Relaxed structures: Si4C3Ge

Biaxial strain was applied to Si4C3Ge in the (001) plane. Positive strain is tensile. The atoms and the rest of the lattice relaxed, so that the only stress is the imposed one.

Si4C3Ge (P-43m), relaxed in BEEF-vdW (VASP):
{"group": "P-43m", "cell": {"a": 4.685}, "sites": [["C", "3d", 0, 0, 0.5], ["Ge", "1b", 0.5, 0.5, 0.5], ["Si", "4e", 0.2272, 0.2272, 0.2272]]}

Si4C3Ge (P-43m), -0.5% biaxial strain in the (001) plane, relaxed in r2SCAN (VASP):
{"group": "P-42m", "cell": {"a": 4.636, "c": 4.675}, "sites": [["C", "1c", 0, 0, 0.5], ["C", "2e", 0, 0.5, 0], ["Ge", "1b", 0.5, 0.5, 0.5], ["Si", "4n", 0.2279, 0.2279, 0.2279]]}

Si4C3Ge (P-43m), -0.5% biaxial strain in the (001) plane, relaxed in PBEsol (Quantum ESPRESSO):
{"group": "P-42m", "cell": {"a": 4.628, "c": 4.67}, "sites": [["C", "1c", 0, 0, 0.5], ["C", "2e", 0, 0.5, 0], ["Ge", "1b", 0.5, 0.5, 0.5], ["Si", "4n", 0.2266, 0.2266, 0.2265]]}

Si4C3Ge (P-43m), -0.5% biaxial strain in the (001) plane, relaxed in BEEF-vdW (VASP):
{"group": "P-42m", "cell": {"a": 4.662, "c": 4.701}, "sites": [["C", "1c", 0, 0, 0.5], ["C", "2e", 0, 0.5, 0], ["Ge", "1b", 0.5, 0.5, 0.5], ["Si", "4n", 0.2271, 0.2271, 0.227]]}

Si4C3Ge (P-43m), +0.5% biaxial strain in the (001) plane, relaxed in r2SCAN (VASP):
{"group": "P-42m", "cell": {"a": 4.683, "c": 4.644}, "sites": [["C", "1c", 0, 0, 0.5], ["C", "2e", 0, 0.5, 0], ["Ge", "1b", 0.5, 0.5, 0.5], ["Si", "4n", 0.2282, 0.2282, 0.2282]]}

Si4C3Ge (P-43m), +0.5% biaxial strain in the (001) plane, relaxed in PBEsol (Quantum ESPRESSO):
{"group": "P-42m", "cell": {"a": 4.675, "c": 4.633}, "sites": [["C", "1c", 0, 0, 0.5], ["C", "2e", 0, 0.5, 0], ["Ge", "1b", 0.5, 0.5, 0.5], ["Si", "4n", 0.2267, 0.2267, 0.2268]]}

Si4C3Ge (P-43m), +0.5% biaxial strain in the (001) plane, relaxed in BEEF-vdW (VASP):
{"group": "P-42m", "cell": {"a": 4.708, "c": 4.669}, "sites": [["C", "1c", 0, 0, 0.5], ["C", "2e", 0, 0.5, 0], ["Ge", "1b", 0.5, 0.5, 0.5], ["Si", "4n", 0.2273, 0.2273, 0.2274]]}

Si4C3Ge (P-43m), +1% biaxial strain in the (001) plane, relaxed in r2SCAN (VASP):
{"group": "P-42m", "cell": {"a": 4.706, "c": 4.628}, "sites": [["C", "1c", 0, 0, 0.5], ["C", "2e", 0, 0.5, 0], ["Ge", "1b", 0.5, 0.5, 0.5], ["Si", "4n", 0.2283, 0.2283, 0.2283]]}

Si4C3Ge (P-43m), +1% biaxial strain in the (001) plane, relaxed in PBEsol (Quantum ESPRESSO):
{"group": "P-42m", "cell": {"a": 4.698, "c": 4.614}, "sites": [["C", "1c", 0, 0, 0.5], ["C", "2e", 0, 0.5, 0], ["Ge", "1b", 0.5, 0.5, 0.5], ["Si", "4n", 0.2268, 0.2268, 0.2269]]}

Si4C3Ge (P-43m), +1% biaxial strain in the (001) plane, relaxed in LDA (GPAW):
{"group": "P-42m", "cell": {"a": 4.677, "c": 4.593}, "sites": [["C", "1c", 0, 0, 0.5], ["C", "2e", 0, 0.5, 0], ["Ge", "1b", 0.5, 0.5, 0.5], ["Si", "4n", 0.2265, 0.2265, 0.2266]]}

Si4C3Ge (P-43m), +1% biaxial strain in the (001) plane, relaxed in BEEF-vdW (VASP):
{"group": "P-42m", "cell": {"a": 4.732, "c": 4.652}, "sites": [["C", "1c", 0, 0, 0.5], ["C", "2e", 0, 0.5, 0], ["Ge", "1b", 0.5, 0.5, 0.5], ["Si", "4n", 0.2274, 0.2274, 0.2275]]}

Si4C3Ge (P-43m), +1% biaxial strain in the (001) plane, other dimensions held, relaxed in r2SCAN (VASP):
{"group": "P-42m", "cell": {"a": 4.706, "c": 4.66}, "sites": [["C", "1c", 0, 0, 0.5], ["C", "2e", 0, 0.5, 0], ["Ge", "1b", 0.5, 0.5, 0.5], ["Si", "4n", 0.2284, 0.2284, 0.2285]]}

Si4C3Ge (P-43m), +1% biaxial strain in the (001) plane, other dimensions held, relaxed in PBEsol (Quantum ESPRESSO):
{"group": "P-42m", "cell": {"a": 4.698, "c": 4.651}, "sites": [["C", "1c", 0, 0, 0.5], ["C", "2e", 0, 0.5, 0], ["Ge", "1b", 0.5, 0.5, 0.5], ["Si", "4n", 0.2269, 0.2269, 0.227]]}

Si4C3Ge (P-43m), +1% biaxial strain in the (001) plane, other dimensions held, relaxed in BEEF-vdW (VASP):
{"group": "P-42m", "cell": {"a": 4.732, "c": 4.685}, "sites": [["C", "1c", 0, 0, 0.5], ["C", "2e", 0, 0.5, 0], ["Ge", "1b", 0.5, 0.5, 0.5], ["Si", "4n", 0.2276, 0.2276, 0.2276]]}
